Computed properties of GeSi13 (Cm)

The starting structure is that of Si (Fd-3m), with 1/14 of the Si replaced by Ge in one ordered arrangement.

Method
The geometry is from PBEsol (VASP, 500 eV cutoff) under symmetry constraints. Single-point runs followed with the hybrid HSE06@PBE (GPAW). Values from the machine-learned potential MACE-MPA-0 follow a separate relaxation.

Computing times, on virtual CPUs of a shared server
Method | k-points | One run
PBEsol (VASP) | 7×7×3 | not given
r2SCAN (VASP) | 7×7×3 | not given
HSE06@PBE (GPAW) | 4×4×1 | 98 s on 2 CPUs
MACE-MPA-0 | n/a | under 1 s on 1 CPU
One run is the wall time to compute the 14-atom cell from scratch, at fixed geometry with those k-points, plus any analysis of its bands, orbitals and charges, which differs between methods.

The HSE06@PBE k-mesh misses a band edge, which was reached by a step of 0.12 eV along the PBEsol bands.

Structure
data_GeSi13
_symmetry_space_group_name_H-M 'Cm'
_symmetry_Int_Tables_number 8
_cell_length_a 12.779
_cell_length_b 3.856
_cell_length_c 11.556
_cell_angle_alpha 90
_cell_angle_beta 95.75
_cell_angle_gamma 90
loop_
_atom_site_label
_atom_site_fract_x
_atom_site_fract_y
_atom_site_fract_z
Si1 0.3923 0 0.3249
Si2 0.9641 0 0.6083
Si3 0.5001 0 0.5019
Si4 0.5357 0 0.8928
Si5 0.0715 0 0.7862
Si6 0.1101 0 0.178
Si7 0.6434 0 0.0706
Si8 0.6779 0 0.4644
Si9 0.214 0 0.358
Si10 0.2495 0 0.7489
Si11 0.7853 0 0.6424
Si12 0.8206 0 0.0325
Si13 0.357 0 0.9267
Ge1 0.9288 0 0.2143

Stability
At 0 K, MACE-MPA-0 finds no imaginary vibration in a supercell of 56 atoms.

Properties
Method | Band gap (eV) | Formation energy (eV/atom) | Volume per atom (Å³) | Bulk modulus (GPa)
PBEsol | 0.45 | 0.003 | 20.23 | n/a
HSE06@PBE | 1.13 | n/a | n/a | n/a
MACE-MPA-0 | n/a | 0.003 | 20.62 | 85

In PBEsol the gap is indirect; the valence edge is mainly Si p; the conduction edge is mainly Si s and Si p.